Relaxed structures: WB2

The amount of Bi in WB2 was varied, by putting it in place of one W atom in cells of 48 and 12 atoms. In each cell the atoms and the lattice relaxed.

Bi substituting for W in WB2 (P63/mmc), 6.25% Bi, relaxed in r2SCAN:
{"group": "P3m1", "cell": {"a": 6.055, "c": 14.194}, "sites": [["B", "1a", 0, 0, 0.0243], ["B", "1a", 0, 0, 0.2466], ["B", "1a", 0, 0, 0.4562], ["B", "1b", "1/3", "2/3", 0.2446], ["B", "1b", "1/3", "2/3", 0.7538], ["B", "1c", "2/3", "1/3", 0.5248], ["B", "1c", "2/3", "1/3", 0.754], ["B", "1c", "2/3", "1/3", 0.9793], ["B", "3d", 0.1669, 0.3339, 0.9796], ["B", "3d", 0.1683, 0.3365, 0.7576], ["B", "3d", 0.1831, 0.3662, 0.5127], ["B", "3d", 0.3334, 0.1667, 0.2484], ["B", "3d", 0.3339, 0.1669, 0.7568], ["B", "3d", 0.5003, 0.0007, 0.0256], ["B", "3d", 0.5004, 0.0009, 0.2488], ["B", "3d", 0.5025, 0.005, 0.4768], ["Bi", "1a", 0, 0, 0.6142], ["W", "1a", 0, 0, 0.8677], ["W", "1c", "2/3", "1/3", 0.1369], ["W", "1c", "2/3", "1/3", 0.3642], ["W", "3d", 0.0038, 0.5019, 0.8708], ["W", "3d", 0.167, 0.3341, 0.136], ["W", "3d", 0.1692, 0.3384, 0.3593], ["W", "3d", 0.5002, 0.0004, 0.6387]]}

Bi substituting for W in WB2 (P63/mmc), 6.25% Bi, relaxed in PBEsol:
{"group": "P3m1", "cell": {"a": 6.036, "c": 14.151}, "sites": [["B", "1a", 0, 0, 0.0245], ["B", "1a", 0, 0, 0.2469], ["B", "1a", 0, 0, 0.4567], ["B", "1b", "1/3", "2/3", 0.2448], ["B", "1b", "1/3", "2/3", 0.7538], ["B", "1c", "2/3", "1/3", 0.525], ["B", "1c", "2/3", "1/3", 0.7536], ["B", "1c", "2/3", "1/3", 0.979], ["B", "3d", 0.1669, 0.3338, 0.9793], ["B", "3d", 0.1682, 0.3364, 0.7574], ["B", "3d", 0.1832, 0.3663, 0.5133], ["B", "3d", 0.3334, 0.1667, 0.2486], ["B", "3d", 0.3339, 0.1669, 0.7566], ["B", "3d", 0.5003, 0.0006, 0.0256], ["B", "3d", 0.5004, 0.0008, 0.2488], ["B", "3d", 0.5027, 0.0055, 0.4765], ["Bi", "1a", 0, 0, 0.6153], ["W", "1a", 0, 0, 0.8675], ["W", "1c", "2/3", "1/3", 0.1368], ["W", "1c", "2/3", "1/3", 0.3641], ["W", "3d", 0.0032, 0.5016, 0.8703], ["W", "3d", 0.1669, 0.3338, 0.1361], ["W", "3d", 0.1692, 0.3384, 0.3596], ["W", "3d", 0.5, 0, 0.6386]]}

Bi substituting for W in WB2 (P63/mmc), 6.25% Bi, relaxed in HSE06:
{"group": "P3m1", "cell": {"a": 6.043, "c": 14.127}, "sites": [["B", "1a", 0, 0, 0.0244], ["B", "1a", 0, 0, 0.2466], ["B", "1a", 0, 0, 0.4567], ["B", "1b", "1/3", "2/3", 0.2447], ["B", "1b", "1/3", "2/3", 0.7533], ["B", "1c", "2/3", "1/3", 0.5255], ["B", "1c", "2/3", "1/3", 0.7537], ["B", "1c", "2/3", "1/3", 0.9788], ["B", "3d", 0.167, 0.3341, 0.9791], ["B", "3d", 0.1682, 0.3365, 0.7573], ["B", "3d", 0.1831, 0.3663, 0.5132], ["B", "3d", 0.3335, 0.1667, 0.2484], ["B", "3d", 0.3335, 0.1668, 0.7564], ["B", "3d", 0.5003, 0.0007, 0.0258], ["B", "3d", 0.5004, 0.0008, 0.2491], ["B", "3d", 0.5026, 0.0052, 0.4766], ["Bi", "1a", 0, 0, 0.6146], ["W", "1a", 0, 0, 0.8673], ["W", "1c", "2/3", "1/3", 0.1372], ["W", "1c", "2/3", "1/3", 0.3645], ["W", "3d", 0.0045, 0.5022, 0.8705], ["W", "3d", 0.1672, 0.3345, 0.1361], ["W", "3d", 0.169, 0.3381, 0.3594], ["W", "3d", 0.5002, 0.0004, 0.6392]]}

Bi substituting for W in WB2 (P63/mmc), 25% Bi, relaxed in r2SCAN:
12
Lattice="3.0288 0 -0.0048 -1.5144 2.6231 0.0048 -0.0248 0.0143 16.2045" pbc="T T T"
B 1.492 0.739 0.007
B -0.021 1.612 0.641
W 1.495 0.737 2.223
B -0.017 1.61 3.813
B 1.498 2.484 3.81
W 1.5 0.734 5.412
B -0.012 1.607 7.022
B 1.503 0.732 7.54
Bi 1.504 0.731 9.934
B 1.463 0.756 13.052
B 1.463 2.504 13.073
W -0.05 1.629 14.644

Bi substituting for W in WB2 (P63/mmc), 25% Bi, relaxed in PBEsol:
12
Lattice="3.0187 -0.0001 -0.0026 -1.5094 2.6142 0.0026 -0.0132 0.0076 16.0297" pbc="T T T"
B -0.018 1.605 0.617
W 1.492 0.733 2.194
B -0.016 1.604 3.78
B 1.494 2.475 3.778
W 1.495 0.731 5.374
B -0.013 1.602 6.986
B 1.497 0.73 7.499
Bi 1.498 0.73 9.898
B 1.475 0.743 12.862
B 1.475 2.486 12.888
W -0.033 1.614 14.443
B 1.477 0.742 16.009

Bi substituting for W in WB2 (P63/mmc), 25% Bi, relaxed in HSE06:
12
Lattice="3.0208 -0.0001 -0.0051 -1.5105 2.6161 0.0051 -0.0266 0.0154 16.1323" pbc="T T T"
B 1.487 0.737 0.001
B -0.022 1.609 0.639
W 1.491 0.735 2.214
B -0.017 1.606 3.798
B 1.493 2.478 3.793
W 1.496 0.732 5.4
B -0.012 1.603 6.993
B 1.499 0.73 7.515
Bi 1.503 0.728 9.884
B 1.456 0.755 12.992
B 1.456 2.499 13.007
W -0.052 1.626 14.574
